Relaxed structures: TiSi

Films of TiSi with (010) faces were cut to different thicknesses. Each has the bulk's composition, and bare surfaces. The in-plane lattice was held at the bulk's, and all atoms relaxed.

The (010) surface of TiSi (Cmmm), 8.3 Å film, relaxed in PBEsol (GPAW):
8
Lattice="3.6253 0 0 0 3.7939 0 0 0 19.1937" pbc="T T F"
Ti 1.813 0 6.515
Si 0 1.897 6.624
Si 1.813 1.897 8.542
Ti 0 0 8.559
Ti 1.813 0 10.635
Si 0 1.897 10.652
Si 1.813 1.897 12.57
Ti 0 0 12.679

The (010) surface of TiSi (Cmmm), 8.3 Å film, relaxed in LDA (CP2K):
8
Lattice="3.5705 0 0 0 3.7673 0 0 0 19.1937" pbc="T T F"
Ti 1.785 0 6.532
Si 0 1.884 6.633
Ti 0 0 8.567
Si 1.785 1.884 8.552
Ti 1.785 0 10.627
Si 0 1.884 10.642
Si 1.785 1.884 12.561
Ti 0 0 12.661

The (010) surface of TiSi (Cmmm), 12.4 Å film, relaxed in r2SCAN (VASP):
12
Lattice="3.6505 0 0 0 3.8084 0 0 0 23.3229" pbc="T T F"
Ti 1.825 0 6.395
Si 0 1.904 6.521
Ti 0 0 8.48
Si 1.825 1.904 8.458
Ti 1.825 0 10.588
Si 0 1.904 10.662
Ti 0 0 12.735
Si 1.825 1.904 12.661
Ti 1.825 0 14.843
Si 0 1.904 14.865
Si 1.825 1.904 16.802
Ti 0 0 16.927

The (010) surface of TiSi (Cmmm), 12.4 Å film, relaxed in LDA (CP2K):
12
Lattice="3.5705 0 0 0 3.7673 0 0 0 23.3229" pbc="T T F"
Ti 1.785 0 6.47
Si 0 1.884 6.582
Ti 0 0 8.527
Si 1.785 1.884 8.523
Ti 1.785 0 10.602
Si 0 1.884 10.666
Ti 0 0 12.721
Si 1.785 1.884 12.657
Ti 1.785 0 14.796
Si 0 1.884 14.8
Si 1.785 1.884 16.741
Ti 0 0 16.853
